Relaxed structures: Pb2HfTiO6

In Pb2HfTiO6, every Ti atom was replaced by Zr or Nb. Each began in the structure of Pb2HfTiO6, and the atoms and the lattice relaxed within its symmetry.

Pb2HfTiO6 (P4/mmm), unstable to distortion according to a learned potential, relaxed in r2SCAN:
{"group": "P4/mmm", "cell": {"a": 4.055, "c": 8.022}, "sites": [["Hf", "1d", 0.5, 0.5, 0.5], ["O", "2e", 0, 0.5, 0.5], ["O", "2f", 0, 0.5, 0], ["O", "2h", 0.5, 0.5, 0.2385], ["Pb", "2g", 0, 0, 0.2372], ["Ti", "1c", 0.5, 0.5, 0]]}

Pb2HfTiO6 (P4/mmm), unstable to distortion according to a learned potential, relaxed in r2SCAN+rVV10:
{"group": "P4/mmm", "cell": {"a": 4.043, "c": 8.0}, "sites": [["Hf", "1d", 0.5, 0.5, 0.5], ["O", "2e", 0, 0.5, 0.5], ["O", "2f", 0, 0.5, 0], ["O", "2h", 0.5, 0.5, 0.2386], ["Pb", "2g", 0, 0, 0.2376], ["Ti", "1c", 0.5, 0.5, 0]]}

Pb2HfZrO6 (P4/mmm), unstable to distortion according to a learned potential, relaxed in r2SCAN:
{"group": "P4/mmm", "cell": {"a": 4.145, "c": 8.293}, "sites": [["Hf", "1d", 0.5, 0.5, 0.5], ["O", "2e", 0, 0.5, 0.5], ["O", "2f", 0, 0.5, 0], ["O", "2h", 0.5, 0.5, 0.2513], ["Pb", "2g", 0, 0, 0.251], ["Zr", "1c", 0.5, 0.5, 0]]}

Pb2HfZrO6 (P4/mmm), unstable to distortion according to a learned potential, relaxed in r2SCAN+rVV10:
{"group": "P4/mmm", "cell": {"a": 4.134, "c": 8.27}, "sites": [["Hf", "1d", 0.5, 0.5, 0.5], ["O", "2e", 0, 0.5, 0.5], ["O", "2f", 0, 0.5, 0], ["O", "2h", 0.5, 0.5, 0.2513], ["Pb", "2g", 0, 0, 0.251], ["Zr", "1c", 0.5, 0.5, 0]]}

Pb2HfNbO6 (P4/mmm), unstable to distortion according to a learned potential, relaxed in r2SCAN:
{"group": "P4/mmm", "cell": {"a": 4.094, "c": 8.205}, "sites": [["Hf", "1d", 0.5, 0.5, 0.5], ["Nb", "1c", 0.5, 0.5, 0], ["O", "2e", 0, 0.5, 0.5], ["O", "2f", 0, 0.5, 0], ["O", "2h", 0.5, 0.5, 0.2458], ["Pb", "2g", 0, 0, 0.251]]}

Pb2HfNbO6 (P4/mmm), unstable to distortion according to a learned potential, relaxed in r2SCAN+rVV10:
{"group": "P4/mmm", "cell": {"a": 4.083, "c": 8.182}, "sites": [["Hf", "1d", 0.5, 0.5, 0.5], ["Nb", "1c", 0.5, 0.5, 0], ["O", "2e", 0, 0.5, 0.5], ["O", "2f", 0, 0.5, 0], ["O", "2h", 0.5, 0.5, 0.2459], ["Pb", "2g", 0, 0, 0.2513]]}

Pb2HfZrO6 (P4/mmm), held on the lattice of Pb2HfTiO6, relaxed in r2SCAN:
{"group": "P4/mmm", "cell": {"a": 4.055, "c": 8.022}, "sites": [["Hf", "1d", 0.5, 0.5, 0.5], ["O", "2e", 0, 0.5, 0.5], ["O", "2f", 0, 0.5, 0], ["O", "2h", 0.5, 0.5, 0.251], ["Pb", "2g", 0, 0, 0.2506], ["Zr", "1c", 0.5, 0.5, 0]]}

Pb2HfZrO6 (P4/mmm), held on the lattice of Pb2HfTiO6, relaxed in r2SCAN+rVV10:
{"group": "P4/mmm", "cell": {"a": 4.043, "c": 8.0}, "sites": [["Hf", "1d", 0.5, 0.5, 0.5], ["O", "2e", 0, 0.5, 0.5], ["O", "2f", 0, 0.5, 0], ["O", "2h", 0.5, 0.5, 0.251], ["Pb", "2g", 0, 0, 0.2506], ["Zr", "1c", 0.5, 0.5, 0]]}
